Relaxed structures: K

One point defect at a time was put into pure K: K vacancy; O interstitial; H interstitial. The perfect cell has 27 atoms. Its lattice was held, and the atoms relaxed.

A neutral K vacancy in K (Fm-3m), 27-atom cell, relaxed in PBEsol (Quantum ESPRESSO):
{"group": "Fm-3m", "cell": {"a": 19.741}, "sites": [["K", "24e", 0, 0, 0.3339], ["K", "32f", 0.1667, 0.1667, 0.3333], ["K", "48h", 0, 0.1651, 0.1651]]}

A neutral O interstitial in K (Fm-3m), 27-atom cell, relaxed in PBEsol (Quantum ESPRESSO):
{"group": "Fm-3m", "cell": {"a": 19.741}, "sites": [["K", "4a", 0, 0, 0], ["K", "24e", 0, 0, 0.3655], ["K", "32f", 0.1676, 0.1676, 0.3324], ["K", "48h", 0, 0.1669, 0.1669], ["O", "4b", 0, 0, 0.5]]}

A neutral H interstitial in K (Fm-3m), 27-atom cell, relaxed in PBEsol (Quantum ESPRESSO):
{"group": "Fm-3m", "cell": {"a": 19.741}, "sites": [["H", "4b", 0, 0, 0.5], ["K", "4a", 0, 0, 0], ["K", "24e", 0, 0, 0.3475], ["K", "32f", 0.1673, 0.1673, 0.3327], ["K", "48h", 0, 0.1668, 0.1668]]}
